Relaxed structures from a DFT study of Mo on Al's site in AlF3 (R-3c)

They can include metastable forms and reference structures, such as a clean host or a free molecule. Learned potentials proposed many of the starting structures, and made any amorphous part.

A periodic cell (Al15F48Mo, charge +3), relaxed in r2SCAN:
64
Lattice="-4.884 -8.4593 0 -9.768 0 0 -4.884 -2.8198 -8.323" pbc="T T T"
F -11.112 -8.186 -7.36
F -6.889 -5.533 -7.359
F -11.296 -3.202 -7.361
F -14.292 -9.892 -7.274
F -9.15 -9.916 -7.267
F -16.068 -8.054 -7.275
F -13.59 -7.435 -7.277
F -13.777 -4.03 -7.272
F -6.371 -2.967 -7.271
F -8.746 -7.382 -7.227
F -11.785 -5.651 -7.229
F -8.765 -3.886 -7.229
Al -14.649 -8.459 -6.239
Al -9.814 -8.291 -6.123
Al -7.447 -4.357 -6.123
Al -12.039 -4.272 -6.126
F -10.779 -9.546 -5.283
F -5.879 -4.566 -5.284
F -12.639 -2.808 -5.286
F -15.702 -9.488 -5.2
F -13.229 -8.857 -5.203
F -15.014 -7.031 -5.204
F -10.408 -6.952 -5.186
F -8.312 -5.541 -5.186
F -10.582 -4.43 -5.187
F -8.394 -8.753 -5.147
F -13.149 -5.267 -5.148
F -7.754 -2.896 -5.148
Al -14.65 -5.64 -4.163
Al -9.768 -5.64 -4.161
Al -12.206 -1.41 -4.163
Al -7.324 -1.41 -4.163
F -11.777 -8.385 -3.177
F -6.385 -6.012 -3.181
F -11.136 -2.527 -3.178
F -8.952 -6.851 -3.137
F -11.223 -5.742 -3.135
F -9.127 -4.328 -3.137
F -4.517 -4.249 -3.124
F -6.3 -2.424 -3.125
F -3.828 -1.792 -3.127
F -6.893 -8.47 -3.041
F -13.654 -6.715 -3.043
F -8.752 -1.735 -3.043
Al -7.494 -7.007 -2.201
Al -12.089 -6.927 -2.198
Al -9.718 -2.986 -2.199
Al -4.881 -2.821 -2.087
F -13.162 -8.303 -1.058
F -10.766 -7.393 -1.095
F -5.754 -7.243 -1.058
F -7.746 -5.628 -1.097
F -10.784 -3.896 -1.095
F -3.463 -3.227 -1.05
F -10.375 -1.362 -1.06
F -5.237 -1.389 -1.051
F -8.235 -8.077 -0.964
F -12.643 -5.746 -0.963
F -5.941 -3.845 -1.049
F -8.418 -3.094 -0.965
Mo -4.884 -8.456 -0.002
Al -12.207 -4.23 -0.001
Al -7.324 -4.23 -0.001
Al -4.881 0 -0.001

A periodic cell (Al15F48Mo, charge +1, atomic moments summing to 1.9 μB), relaxed in r2SCAN:
64
Lattice="-4.884 -8.4593 0 -9.768 0 0 -4.884 -2.8198 -8.323" pbc="T T T"
F -14.259 -9.881 -7.278
F -11.153 -8.157 -7.327
F -16.076 -8.085 -7.277
F -13.613 -7.411 -7.276
F -8.75 -7.356 -7.25
F -6.895 -5.584 -7.327
F -11.247 -3.178 -7.321
F -9.177 -9.82 -7.183
F -11.76 -5.667 -7.244
F -13.678 -4.06 -7.184
F -8.793 -3.9 -7.244
F -6.448 -3.042 -7.194
Al -14.65 -8.459 -6.243
Al -9.773 -8.382 -6.185
Al -12.138 -4.262 -6.184
Al -7.387 -4.275 -6.186
F -15.687 -9.507 -5.212
F -10.779 -9.539 -5.236
F -13.226 -8.831 -5.207
F -15.041 -7.041 -5.206
F -10.28 -7.008 -5.196
F -8.321 -5.402 -5.195
F -5.877 -4.569 -5.244
F -10.694 -4.508 -5.195
F -12.638 -2.808 -5.241
F -8.362 -8.741 -5.13
F -13.156 -5.308 -5.135
F -7.778 -2.873 -5.132
Al -14.65 -5.639 -4.163
Al -9.766 -5.639 -4.162
Al -12.208 -1.41 -4.162
Al -7.324 -1.41 -4.163
F -11.753 -8.406 -3.194
F -6.375 -5.971 -3.19
F -11.17 -2.539 -3.196
F -6.894 -8.471 -3.085
F -8.837 -6.77 -3.13
F -13.654 -6.709 -3.081
F -11.211 -5.877 -3.13
F -9.251 -4.271 -3.129
F -4.491 -4.238 -3.119
F -6.305 -2.448 -3.118
F -3.845 -1.773 -3.114
F -8.753 -1.74 -3.09
Al -12.145 -7.005 -2.139
Al -7.393 -7.017 -2.141
Al -9.759 -2.896 -2.14
Al -4.882 -2.82 -2.083
F -13.084 -8.236 -1.131
F -10.739 -7.379 -1.081
F -5.853 -7.219 -1.141
F -7.771 -5.613 -1.082
F -10.782 -3.924 -1.076
F -10.356 -1.46 -1.143
F -8.285 -8.101 -1.005
F -12.637 -5.695 -0.998
F -5.918 -3.868 -1.049
F -3.456 -3.194 -1.048
F -8.378 -3.122 -0.998
F -5.273 -1.398 -1.048
Al -12.207 -4.229 -0.002
Al -7.324 -4.23 -0.001
Mo -9.766 -0.002 -0.003
Al -4.882 0 -0.001

A periodic cell (Al15F48Mo, charge -1, atomic moments summing to 1.9 μB), relaxed in r2SCAN:
64
Lattice="-4.884 -8.4593 0 -9.768 0 0 -4.884 -2.8198 -8.323" pbc="T T T"
F -14.248 -9.882 -7.265
F -16.08 -8.092 -7.263
F -11.165 -8.147 -7.321
F -13.619 -7.402 -7.267
F -6.897 -5.598 -7.322
F -11.231 -3.17 -7.31
F -9.037 -9.699 -7.152
F -8.747 -7.275 -7.237
F -11.692 -5.705 -7.235
F -8.868 -3.947 -7.239
F -13.634 -4.217 -7.14
F -6.642 -2.968 -7.147
Al -14.649 -8.46 -6.246
Al -9.741 -8.425 -6.222
Al -12.182 -4.271 -6.216
Al -7.369 -4.224 -6.225
F -10.779 -9.553 -5.239
F -15.679 -9.502 -5.211
F -13.229 -8.831 -5.215
F -15.037 -7.045 -5.211
F -10.238 -7.028 -5.203
F -8.325 -5.357 -5.202
F -5.866 -4.565 -5.248
F -10.728 -4.533 -5.198
F -12.643 -2.802 -5.239
F -8.35 -8.699 -5.069
F -13.117 -5.337 -5.064
F -7.826 -2.89 -5.056
Al -14.65 -5.64 -4.163
Al -9.766 -5.639 -4.163
Al -12.208 -1.41 -4.163
Al -7.324 -1.41 -4.163
F -11.705 -8.389 -3.27
F -6.414 -5.942 -3.261
F -11.182 -2.581 -3.257
F -6.888 -8.478 -3.086
F -13.666 -6.714 -3.078
F -8.803 -6.746 -3.127
F -11.206 -5.922 -3.123
F -9.293 -4.251 -3.122
F -4.495 -4.234 -3.114
F -6.303 -2.448 -3.11
F -3.852 -1.777 -3.114
F -8.753 -1.726 -3.086
Al -12.162 -7.056 -2.101
Al -7.35 -7.008 -2.109
Al -9.791 -2.854 -2.103
Al -4.883 -2.819 -2.079
F -12.889 -8.311 -1.178
F -5.898 -7.061 -1.184
F -10.497 -1.581 -1.173
F -10.663 -7.332 -1.086
F -7.84 -5.574 -1.09
F -10.784 -4.006 -1.088
F -5.912 -3.878 -1.058
F -3.452 -3.187 -1.062
F -5.283 -1.397 -1.061
F -8.3 -8.109 -1.015
F -12.635 -5.681 -1.004
F -8.366 -3.132 -1.005
Al -12.208 -4.23 -0.002
Al -7.324 -4.229 -0.001
Mo -9.764 -0.002 -0.004
Al -4.882 0 -0.001

A periodic cell (Al15F48Mo, atomic moments summing to 2.8 μB), relaxed in r2SCAN:
64
Lattice="-4.884 -8.4593 0 -9.768 0 0 -4.884 -2.8198 -8.323" pbc="T T T"
F -14.255 -9.881 -7.269
F -11.166 -8.151 -7.319
F -16.082 -8.092 -7.268
F -13.621 -7.405 -7.27
F -6.894 -5.596 -7.322
F -11.239 -3.175 -7.314
F -9.126 -9.744 -7.177
F -8.75 -7.307 -7.239
F -11.725 -5.689 -7.237
F -13.643 -4.142 -7.174
F -8.831 -3.923 -7.239
F -6.534 -3.035 -7.178
Al -14.652 -8.46 -6.242
Al -9.757 -8.404 -6.204
Al -12.167 -4.267 -6.203
Al -7.378 -4.25 -6.205
F -15.682 -9.505 -5.206
F -10.781 -9.545 -5.233
F -13.229 -8.829 -5.208
F -15.043 -7.044 -5.207
F -10.258 -7.022 -5.195
F -8.325 -5.376 -5.197
F -5.875 -4.569 -5.241
F -10.719 -4.525 -5.195
F -12.642 -2.804 -5.24
F -8.354 -8.722 -5.102
F -13.142 -5.323 -5.101
F -7.802 -2.877 -5.101
Al -9.768 -5.64 -4.161
Al -4.884 -5.64 -4.16
Al -7.326 -1.411 -4.161
Al -2.442 -1.411 -4.161
F -11.734 -8.404 -3.22
F -6.394 -5.957 -3.22
F -11.182 -2.559 -3.219
F -6.894 -8.476 -3.081
F -8.817 -6.756 -3.126
F -13.661 -6.711 -3.08
F -11.211 -5.905 -3.124
F -9.278 -4.259 -3.126
F -4.493 -4.237 -3.115
F -6.307 -2.451 -3.113
F -3.854 -1.775 -3.115
F -8.755 -1.736 -3.088
Al -12.158 -7.03 -2.116
Al -7.368 -7.013 -2.118
Al -9.779 -2.876 -2.117
Al -4.884 -2.821 -2.08
F -13.002 -8.246 -1.143
F -10.705 -7.358 -1.082
F -5.892 -7.138 -1.147
F -7.811 -5.591 -1.085
F -10.786 -3.974 -1.083
F -5.914 -3.876 -1.051
F -3.454 -3.187 -1.054
F -10.409 -1.537 -1.144
F -5.281 -1.399 -1.053
F -8.297 -8.106 -1.007
F -12.641 -5.684 -1
F -8.369 -3.13 -1.003
Al -7.326 -4.231 0.001
Al -2.442 -4.23 0.001
Al -4.884 -0.001 0.001
Mo 0 0.001 0

A periodic cell (Al15F48Mo, charge +2, atomic moments summing to 1 μB), relaxed in r2SCAN:
64
Lattice="-4.884 -8.4593 0 -9.768 0 0 -4.884 -2.8198 -8.323" pbc="T T T"
F -14.282 -9.892 -7.28
F -11.136 -8.166 -7.345
F -16.073 -8.077 -7.281
F -13.603 -7.43 -7.283
F -6.898 -5.573 -7.337
F -11.275 -3.201 -7.349
F -9.153 -9.842 -7.233
F -8.749 -7.369 -7.247
F -11.784 -5.659 -7.239
F -13.734 -4.033 -7.232
F -8.778 -3.895 -7.239
F -6.388 -3.055 -7.22
Al -14.651 -8.464 -6.245
Al -9.787 -8.352 -6.169
Al -12.085 -4.271 -6.154
Al -7.416 -4.319 -6.158
F -10.779 -9.544 -5.262
F -5.882 -4.577 -5.259
F -12.635 -2.815 -5.265
F -15.697 -9.503 -5.213
F -13.23 -8.85 -5.209
F -15.026 -7.039 -5.209
F -10.326 -6.99 -5.199
F -8.311 -5.464 -5.186
F -13.159 -5.287 -5.154
F -10.638 -4.477 -5.197
F -8.377 -8.753 -5.143
F -7.765 -2.888 -5.147
Al -14.65 -5.644 -4.166
Al -9.764 -5.644 -4.166
Al -12.207 -1.415 -4.167
Al -7.323 -1.414 -4.168
F -11.765 -8.4 -3.188
F -6.374 -5.999 -3.179
F -11.155 -2.535 -3.192
F -6.897 -8.472 -3.07
F -8.889 -6.811 -3.135
F -13.648 -6.711 -3.076
F -11.219 -5.825 -3.147
F -9.202 -4.297 -3.133
F -4.505 -4.248 -3.125
F -6.301 -2.437 -3.125
F -3.835 -1.785 -3.123
F -8.749 -1.745 -3.071
Al -12.116 -6.969 -2.175
Al -7.442 -7.018 -2.176
Al -9.745 -2.935 -2.165
Al -4.879 -2.824 -2.088
F -13.144 -8.233 -1.115
F -10.754 -7.395 -1.096
F -5.796 -7.254 -1.101
F -7.749 -5.628 -1.095
F -10.781 -3.92 -1.087
F -3.458 -3.21 -1.053
F -10.373 -1.446 -1.102
F -5.251 -1.395 -1.054
F -8.258 -8.089 -0.986
F -12.632 -5.715 -0.996
F -5.929 -3.855 -1.05
F -8.395 -3.119 -0.988
Mo -14.655 -8.457 -0.013
Al -12.207 -4.234 -0.006
Al -7.324 -4.235 -0.006
Al -4.881 -0.004 -0.005

A periodic cell (Al37F114Mo, charge +3), relaxed in r2SCAN:
152
Lattice="0 0 -12.4844 7.326 9.8692 4.1615 12.21 -1.4099 -4.1615" pbc="T T T"
F 12.843 -0.059 -15.592
Al 12.164 1.598 -14.418
F 11.205 0.332 -13.587
F 6.296 0.324 -13.544
F 8.757 1.032 -13.543
F 13.595 1.08 -13.507
F 11.687 2.925 -13.454
Al 4.889 -0.007 -12.485
Al 9.752 0.004 -12.465
Al 12.206 4.31 -12.413
F 10.789 -1.053 -11.457
F 3.359 -0.368 -11.474
F 8.324 -0.361 -11.45
F 5.25 1.398 -11.453
F 10.209 1.421 -11.467
F 8.332 3.105 -11.485
F 5.89 3.883 -11.487
F 13.208 3.179 -11.427
F 10.768 3.943 -11.392
F 15.662 3.937 -11.431
F 12.658 5.684 -11.397
F 15.698 7.399 -11.419
F 18.049 8.333 -11.432
Al 4.862 2.84 -10.43
Al 9.751 2.826 -10.412
Al 14.649 2.837 -10.395
Al 12.216 7.079 -10.377
Al 16.953 6.916 -10.256
F 2.011 -0.001 -9.426
F 6.853 0.019 -9.415
F 11.809 -0.001 -9.351
F 8.735 1.749 -9.379
F 3.841 1.77 -9.381
F 6.29 2.526 -9.409
F 11.175 2.479 -9.357
F 4.457 4.254 -9.384
F 9.306 4.254 -9.376
F 6.324 6.017 -9.388
F 11.162 6.021 -9.352
F 11.758 8.476 -9.354
F 13.661 1.738 -9.339
F 14.181 4.205 -9.322
F 16.042 5.84 -9.291
F 13.633 6.709 -9.32
F 8.687 6.776 -9.332
F 16.686 8.414 -9.346
Al 7.254 1.447 -8.394
Al 2.453 1.422 -8.303
Al 12.205 1.425 -8.342
Al 4.874 5.638 -8.324
Al 9.764 5.631 -8.322
Al 14.583 5.596 -8.251
F 8.194 0.305 -7.353
F 3.451 0.316 -7.306
F 10.746 1.034 -7.3
F 1.019 1.051 -7.295
F 5.848 1.1 -7.324
F 2.851 2.84 -7.288
F 7.742 2.826 -7.325
F 12.598 2.801 -7.263
F 5.911 4.623 -7.293
F 10.754 4.578 -7.261
F 8.334 5.334 -7.292
F 15.062 7.029 -7.265
F 5.327 7.144 -7.313
F 10.162 7.076 -7.257
F 8.179 8.646 -7.271
F 13.179 8.776 -7.269
F 13.216 0.331 -7.22
F 15.619 4.534 -7.23
F 13.167 5.301 -7.236
Al 9.582 0.055 -6.389
Al 4.897 0.011 -6.25
Al 7.354 4.239 -6.269
Al -0.001 0 -6.242
Al 12.181 4.22 -6.215
Al 14.638 8.449 -6.233
Al 9.953 8.405 -6.095
F 3.915 3.925 -5.253
F 6.318 8.128 -5.264
F 6.356 -0.317 -5.215
F 11.356 -0.186 -5.215
F 14.208 1.316 -5.171
F 4.473 1.43 -5.219
F 9.373 1.384 -5.227
F 11.2 3.125 -5.192
F 6.367 3.159 -5.247
F 13.624 3.837 -5.191
F 8.781 3.882 -5.222
F 11.792 5.633 -5.159
F 16.684 5.62 -5.196
F 6.937 5.658 -5.221
F 8.788 7.426 -5.184
F 13.687 7.36 -5.16
F 18.516 7.408 -5.189
F 16.084 8.143 -5.178
F 11.34 8.154 -5.13
Mo 12.208 -1.409 -4.161
Al 9.771 2.828 -4.162
Al 14.661 2.821 -4.16
Al 4.951 2.863 -4.232
Al 17.082 7.038 -4.181
Al 7.33 7.034 -4.142
Al 12.281 7.012 -4.09
F 10.848 1.683 -3.152
F 5.902 1.75 -3.164
F 3.493 2.619 -3.192
F 5.353 4.254 -3.162
F 2.848 0.045 -3.138
F 7.777 -0.017 -3.13
F 8.373 2.438 -3.131
F 13.21 2.443 -3.096
F 10.229 4.205 -3.107
F 15.078 4.205 -3.1
F 13.245 5.933 -3.075
F 8.36 5.98 -3.128
F 5.873 6.721 -3.145
F 10.8 6.71 -3.104
F 15.694 6.689 -3.103
F 12.682 8.44 -3.069
F 7.726 8.461 -3.133
F 17.524 8.461 -3.058
Al 2.581 1.542 -2.227
Al 7.319 1.381 -2.107
Al 4.885 5.622 -2.089
Al 9.784 5.633 -2.072
Al 14.673 5.619 -2.054
F 1.485 0.131 -1.054
F 3.837 1.06 -1.065
F 6.877 2.775 -1.087
F 3.873 4.523 -1.053
F 8.767 4.516 -1.091
F 6.327 5.281 -1.057
F 13.644 4.576 -0.997
F 16.113 5.318 -1.031
F 11.202 5.354 -0.998
F 9.325 7.038 -1.017
F 14.284 7.061 -1.031
F 11.211 8.82 -1.034
F 16.176 8.827 -1.01
F 8.745 9.512 -1.027
Al 7.329 4.149 -0.071
Al 9.783 8.456 -0.019
Al 14.646 8.466 0.001
F 3.422 3.141 1.032
F 7.847 5.534 0.971
F 5.94 7.38 1.023
F 10.778 7.427 1.059
F 8.33 8.127 1.103
F 13.239 8.135 1.06
Al 7.37 6.863 1.934
F 6.694 8.519 3.108

A periodic cell (Al37F114Mo, charge +1, atomic moments summing to 1.9 μB), relaxed in r2SCAN:
152
Lattice="0 0 -12.4844 7.326 9.8692 4.1615 12.21 -1.4099 -4.1615" pbc="T T T"
Mo 12.21 -1.404 -16.641
F 12.783 0.051 -15.5
Al 12.203 1.493 -14.492
F 6.313 0.329 -13.525
F 11.192 0.345 -13.54
F 8.757 1.052 -13.529
F 13.627 1.114 -13.466
F 11.744 2.866 -13.494
Al 4.88 -0.002 -12.484
Al 9.759 0.001 -12.469
Al 12.211 4.264 -12.455
F 3.407 -0.357 -11.464
F 10.194 1.419 -11.451
F 8.334 3.139 -11.46
F 5.891 3.883 -11.461
F 10.783 -1.06 -11.444
F 8.327 -0.334 -11.431
F 5.276 1.403 -11.441
F 3.437 3.153 -11.445
F 13.222 3.173 -11.437
F 10.773 3.917 -11.428
F 15.667 3.912 -11.435
F 12.64 5.66 -11.427
F 15.646 7.379 -11.419
F 17.984 8.223 -11.341
Al 4.869 2.829 -10.411
Al 9.762 2.828 -10.408
Al 14.656 2.828 -10.399
Al 12.21 7.067 -10.396
Al 17.025 7.001 -10.329
F 2.027 0.006 -9.379
F 6.879 0.009 -9.38
F 11.8 0 -9.362
F 13.652 1.75 -9.355
F 3.858 1.76 -9.367
F 8.746 1.758 -9.37
F 6.301 2.498 -9.38
F 11.2 2.491 -9.376
F 4.454 4.237 -9.364
F 9.329 4.246 -9.373
F 6.316 5.962 -9.387
F 11.178 6.003 -9.366
F 11.774 8.469 -9.363
F 14.211 4.222 -9.347
F 16.066 5.918 -9.331
F 8.72 6.741 -9.343
F 13.633 6.709 -9.347
F 16.644 8.425 -9.305
Al 7.296 1.428 -8.352
Al 2.447 1.418 -8.308
Al 12.206 1.418 -8.338
Al 4.884 5.644 -8.322
Al 9.764 5.643 -8.323
Al 14.621 5.623 -8.294
F 3.457 0.332 -7.29
F 8.274 0.324 -7.314
F 13.219 0.349 -7.265
F 1.017 1.061 -7.282
F 5.878 1.082 -7.299
F 10.733 1.078 -7.341
F 2.874 2.824 -7.268
F 7.744 2.826 -7.3
F 12.615 2.811 -7.278
F 5.904 4.599 -7.28
F 10.767 4.566 -7.282
F 15.641 4.552 -7.267
F 8.338 5.317 -7.284
F 13.196 5.297 -7.266
F 10.205 7.041 -7.258
F 15.06 7.043 -7.275
F 5.313 7.097 -7.303
F 13.198 8.792 -7.274
F 8.305 8.645 -7.178
Al 9.692 0.035 -6.316
Al 7.342 4.238 -6.25
Al 0 0 -6.242
Al 4.893 0.001 -6.247
Al 12.194 4.222 -6.234
Al 9.844 8.425 -6.168
Al 14.643 8.459 -6.238
F 11.23 -0.185 -5.306
F 6.337 -0.334 -5.211
F 4.475 1.416 -5.21
F 9.33 1.418 -5.227
F 14.223 1.363 -5.183
F 11.198 3.143 -5.201
F 6.339 3.162 -5.219
F 3.895 3.907 -5.218
F 8.768 3.893 -5.202
F 13.633 3.861 -5.205
F 6.92 5.648 -5.207
F 11.792 5.633 -5.186
F 16.662 5.635 -5.216
F 13.658 7.377 -5.185
F 18.52 7.399 -5.201
F 6.317 8.11 -5.219
F 11.261 8.135 -5.171
F 16.078 8.127 -5.195
F 8.803 7.381 -5.144
Al 4.915 2.836 -4.191
Al 9.771 2.817 -4.161
Al 14.652 2.816 -4.162
Al 17.089 7.042 -4.177
Al 7.33 7.041 -4.147
Al 12.239 7.031 -4.133
F 2.892 0.034 -3.179
F 3.47 2.541 -3.153
F 7.762 -0.011 -3.122
F 5.902 1.749 -3.138
F 10.816 1.719 -3.141
F 8.357 2.457 -3.119
F 13.22 2.498 -3.097
F 5.325 4.238 -3.138
F 10.206 4.214 -3.112
F 15.082 4.222 -3.121
F 8.335 5.968 -3.108
F 13.235 5.961 -3.105
F 5.884 6.709 -3.129
F 10.789 6.701 -3.114
F 15.678 6.7 -3.117
F 12.657 8.45 -3.105
F 7.735 8.458 -3.122
F 17.509 8.453 -3.104
Al 2.511 1.458 -2.155
Al 7.325 1.392 -2.089
Al 4.88 5.631 -2.086
Al 9.773 5.631 -2.077
Al 14.667 5.63 -2.073
F 1.551 0.237 -1.142
F 3.89 1.08 -1.066
F 6.895 2.798 -1.058
F 8.763 4.542 -1.057
F 11.209 8.793 -1.054
F 3.869 4.548 -1.05
F 13.646 4.576 -1.024
F 6.314 5.286 -1.048
F 11.202 5.32 -1.024
F 16.099 5.306 -1.04
F 9.342 7.04 -1.033
F 14.261 7.056 -1.044
F 16.129 8.815 -1.021
F 8.752 9.519 -1.04
Al 7.325 4.195 -0.03
Al 9.777 8.458 -0.016
Al 14.656 8.461 0
F 7.792 5.593 1.009
F 5.91 7.346 0.982
F 10.779 7.407 1.044
F 13.222 8.13 1.04
F 8.345 8.115 1.056
Al 7.333 6.965 2.007
F 6.757 8.41 3.016

A periodic cell (Al37F114Mo, charge -1, atomic moments summing to 1.9 μB), relaxed in r2SCAN:
152
Lattice="0 0 -12.4844 7.326 9.8692 4.1615 12.21 -1.4099 -4.1615" pbc="T T T"
F 12.925 0.168 -15.456
Al 12.235 1.452 -14.528
F 6.343 0.326 -13.501
F 11.19 0.348 -13.52
F 8.76 1.052 -13.525
F 11.751 2.848 -13.505
F 13.636 1.179 -13.387
Al 4.873 0.013 -12.486
Al 9.762 -0.011 -12.478
Al 12.209 4.244 -12.478
F 3.447 -0.361 -11.451
F 10.786 -1.053 -11.433
F 8.334 -0.304 -11.396
F 5.292 1.409 -11.422
F 10.186 1.416 -11.447
F 8.334 3.147 -11.446
F 3.446 3.171 -11.436
F 13.229 3.173 -11.442
F 5.893 3.885 -11.446
F 10.772 3.91 -11.443
F 15.668 3.892 -11.442
F 12.632 5.654 -11.445
F 15.549 7.325 -11.396
F 17.782 8.302 -11.293
Al 4.87 2.829 -10.398
Al 9.772 2.826 -10.405
Al 14.66 2.821 -10.4
Al 12.208 7.066 -10.409
Al 17.039 7.053 -10.37
F 2.041 0.004 -9.354
F 6.88 0.006 -9.365
F 11.807 0 -9.37
F 3.861 1.759 -9.36
F 8.749 1.764 -9.363
F 13.647 1.755 -9.357
F 6.305 2.492 -9.362
F 11.227 2.495 -9.407
F 9.348 4.236 -9.365
F 14.217 4.225 -9.361
F 6.314 5.865 -9.411
F 11.187 5.995 -9.382
F 13.635 6.707 -9.362
F 11.797 8.473 -9.369
F 4.442 4.218 -9.341
F 16.077 5.932 -9.344
F 8.728 6.709 -9.349
F 16.575 8.394 -9.216
Al 2.438 1.421 -8.314
Al 7.309 1.419 -8.332
Al 12.2 1.407 -8.325
Al 4.9 5.649 -8.324
Al 14.64 5.632 -8.317
Al 9.769 5.657 -8.321
F 10.678 1.118 -7.417
F 3.46 0.339 -7.284
F 8.286 0.322 -7.305
F 13.223 0.352 -7.281
F 1.021 1.057 -7.272
F 5.882 1.08 -7.286
F 7.741 2.823 -7.283
F 12.617 2.81 -7.282
F 10.779 4.545 -7.305
F 5.901 4.587 -7.262
F 15.646 4.553 -7.283
F 8.35 5.298 -7.275
F 13.207 5.294 -7.285
F 15.057 7.049 -7.281
F 5.288 7.075 -7.296
F 13.216 8.803 -7.282
F 2.894 2.806 -7.236
F 10.289 6.991 -7.235
F 8.352 8.49 -7.127
Al 9.732 0.044 -6.284
Al 0 0 -6.242
Al 4.889 -0.007 -6.244
Al 7.338 4.238 -6.236
Al 12.197 4.222 -6.248
Al 9.804 8.415 -6.201
Al 14.647 8.466 -6.241
F 11.183 -0.031 -5.357
F 6.32 -0.343 -5.203
F 4.479 1.41 -5.203
F 14.248 1.385 -5.188
F 9.247 1.468 -5.249
F 6.328 3.165 -5.2
F 11.186 3.161 -5.209
F 3.89 3.906 -5.202
F 8.757 3.914 -5.18
F 13.635 3.872 -5.222
F 6.919 5.649 -5.202
F 11.795 5.636 -5.201
F 16.642 5.654 -5.249
F 13.654 7.38 -5.198
F 18.515 7.402 -5.213
F 6.313 8.107 -5.204
F 11.25 8.137 -5.179
F 16.076 8.12 -5.201
F 8.857 7.341 -5.067
Al 4.896 2.827 -4.167
Al 9.767 2.802 -4.163
Al 14.636 2.81 -4.161
Al 12.226 7.041 -4.153
Al 17.097 7.039 -4.17
Al 7.336 7.052 -4.159
F 2.961 0.065 -3.269
F 7.739 -0.013 -3.115
F 5.901 1.752 -3.122
F 10.807 1.75 -3.135
F 3.459 2.527 -3.14
F 8.348 2.464 -3.102
F 13.221 2.594 -3.074
F 5.319 4.234 -3.123
F 10.188 4.223 -3.119
F 15.094 4.241 -3.144
F 8.308 5.964 -3.077
F 13.231 5.967 -3.123
F 5.889 6.704 -3.127
F 10.787 6.695 -3.121
F 15.675 6.7 -3.124
F 7.729 8.459 -3.115
F 12.656 8.453 -3.119
F 17.495 8.455 -3.13
Al 2.497 1.406 -2.114
Al 7.328 1.393 -2.075
Al 4.876 5.639 -2.085
Al 9.764 5.633 -2.079
Al 14.666 5.631 -2.086
F 1.755 0.157 -1.191
F 3.988 1.135 -1.089
F 14.244 7.051 -1.062
F 11.202 8.763 -1.088
F 8.749 9.512 -1.051
F 6.904 2.806 -1.039
F 8.764 4.549 -1.041
F 3.868 4.567 -1.042
F 13.643 4.575 -1.038
F 6.307 5.286 -1.042
F 11.202 5.312 -1.039
F 16.09 5.288 -1.048
F 9.35 7.043 -1.037
F 16.089 8.82 -1.033
Al 7.327 4.216 -0.007
Al 14.663 8.447 0.002
Al 9.774 8.47 -0.006
F 5.9 7.28 0.902
F 7.784 5.612 1.021
F 10.776 7.407 1.041
F 8.346 8.111 1.036
F 13.193 8.133 1.016
Al 7.3 7.008 2.044
F 6.61 8.291 2.972
Mo 7.329 9.867 4.157
